Relaxed structures: ScAu2Al

In ScAu2Al, one Al atom in 8 was replaced by Ga, Cd or Pb. All runs used one cell of 32 atoms, in which the atoms and the lattice relaxed.

ScAu2Al (Fm-3m), relaxed in r2SCAN+rVV10:
{"group": "Fm-3m", "cell": {"a": 6.524}, "sites": [["Al", "4b", 0, 0, 0.5], ["Au", "8c", 0.25, 0.25, 0.25], ["Sc", "4a", 0, 0, 0]]}

Ga substituting for Al in ScAu2Al (Fm-3m), 1 in 8, relaxed in r2SCAN:
{"group": "Fm-3m", "cell": {"a": 13.102}, "sites": [["Al", "4a", 0, 0, 0], ["Al", "24d", 0, 0.25, 0.25], ["Au", "32f", 0.1235, 0.1235, 0.1235], ["Au", "32f", 0.128, 0.128, 0.372], ["Ga", "4b", 0, 0, 0.5], ["Sc", "8c", 0.25, 0.25, 0.25], ["Sc", "24e", 0, 0, 0.253]]}

Ga substituting for Al in ScAu2Al (Fm-3m), 1 in 8, relaxed in PBEsol:
{"group": "Fm-3m", "cell": {"a": 13.02}, "sites": [["Al", "4a", 0, 0, 0], ["Al", "24d", 0, 0.25, 0.25], ["Au", "32f", 0.1237, 0.1237, 0.1237], ["Au", "32f", 0.1276, 0.1276, 0.3724], ["Ga", "4b", 0, 0, 0.5], ["Sc", "8c", 0.25, 0.25, 0.25], ["Sc", "24e", 0, 0, 0.2528]]}

Ga substituting for Al in ScAu2Al (Fm-3m), 1 in 8, relaxed in r2SCAN+rVV10:
{"group": "Fm-3m", "cell": {"a": 13.051}, "sites": [["Al", "4a", 0, 0, 0], ["Al", "24d", 0, 0.25, 0.25], ["Au", "32f", 0.1235, 0.1235, 0.1235], ["Au", "32f", 0.1278, 0.1278, 0.3722], ["Ga", "4b", 0, 0, 0.5], ["Sc", "8c", 0.25, 0.25, 0.25], ["Sc", "24e", 0, 0, 0.2529]]}

Cd substituting for Al in ScAu2Al (Fm-3m), 1 in 8, relaxed in r2SCAN:
{"group": "Fm-3m", "cell": {"a": 13.135}, "sites": [["Al", "4a", 0, 0, 0], ["Al", "24d", 0, 0.25, 0.25], ["Au", "32f", 0.1237, 0.1237, 0.1237], ["Au", "32f", 0.1291, 0.1291, 0.3709], ["Cd", "4b", 0, 0, 0.5], ["Sc", "8c", 0.25, 0.25, 0.25], ["Sc", "24e", 0, 0, 0.2521]]}

Cd substituting for Al in ScAu2Al (Fm-3m), 1 in 8, relaxed in PBEsol:
{"group": "Fm-3m", "cell": {"a": 13.05}, "sites": [["Al", "4a", 0, 0, 0], ["Al", "24d", 0, 0.25, 0.25], ["Au", "32f", 0.1238, 0.1238, 0.1238], ["Au", "32f", 0.1291, 0.1291, 0.3709], ["Cd", "4b", 0, 0, 0.5], ["Sc", "8c", 0.25, 0.25, 0.25], ["Sc", "24e", 0, 0, 0.2524]]}

Cd substituting for Al in ScAu2Al (Fm-3m), 1 in 8, relaxed in r2SCAN+rVV10:
{"group": "Fm-3m", "cell": {"a": 13.082}, "sites": [["Al", "4a", 0, 0, 0], ["Al", "24d", 0, 0.25, 0.25], ["Au", "32f", 0.1238, 0.1238, 0.1238], ["Au", "32f", 0.129, 0.129, 0.371], ["Cd", "4b", 0, 0, 0.5], ["Sc", "8c", 0.25, 0.25, 0.25], ["Sc", "24e", 0, 0, 0.2521]]}

Pb substituting for Al in ScAu2Al (Fm-3m), 1 in 8, relaxed in r2SCAN:
{"group": "Fm-3m", "cell": {"a": 13.185}, "sites": [["Al", "4a", 0, 0, 0], ["Al", "24d", 0, 0.25, 0.25], ["Au", "32f", 0.1227, 0.1227, 0.1227], ["Au", "32f", 0.1328, 0.1328, 0.3672], ["Pb", "4b", 0, 0, 0.5], ["Sc", "8c", 0.25, 0.25, 0.25], ["Sc", "24e", 0, 0, 0.2526]]}

Pb substituting for Al in ScAu2Al (Fm-3m), 1 in 8, relaxed in PBEsol:
{"group": "Fm-3m", "cell": {"a": 13.1}, "sites": [["Al", "4a", 0, 0, 0], ["Al", "24d", 0, 0.25, 0.25], ["Au", "32f", 0.1229, 0.1229, 0.1229], ["Au", "32f", 0.1324, 0.1324, 0.3676], ["Pb", "4b", 0, 0, 0.5], ["Sc", "8c", 0.25, 0.25, 0.25], ["Sc", "24e", 0, 0, 0.2527]]}

Pb substituting for Al in ScAu2Al (Fm-3m), 1 in 8, relaxed in r2SCAN+rVV10:
{"group": "Fm-3m", "cell": {"a": 13.131}, "sites": [["Al", "4a", 0, 0, 0], ["Al", "24d", 0, 0.25, 0.25], ["Au", "32f", 0.1228, 0.1228, 0.1228], ["Au", "32f", 0.1326, 0.1326, 0.3674], ["Pb", "4b", 0, 0, 0.5], ["Sc", "8c", 0.25, 0.25, 0.25], ["Sc", "24e", 0, 0, 0.2527]]}
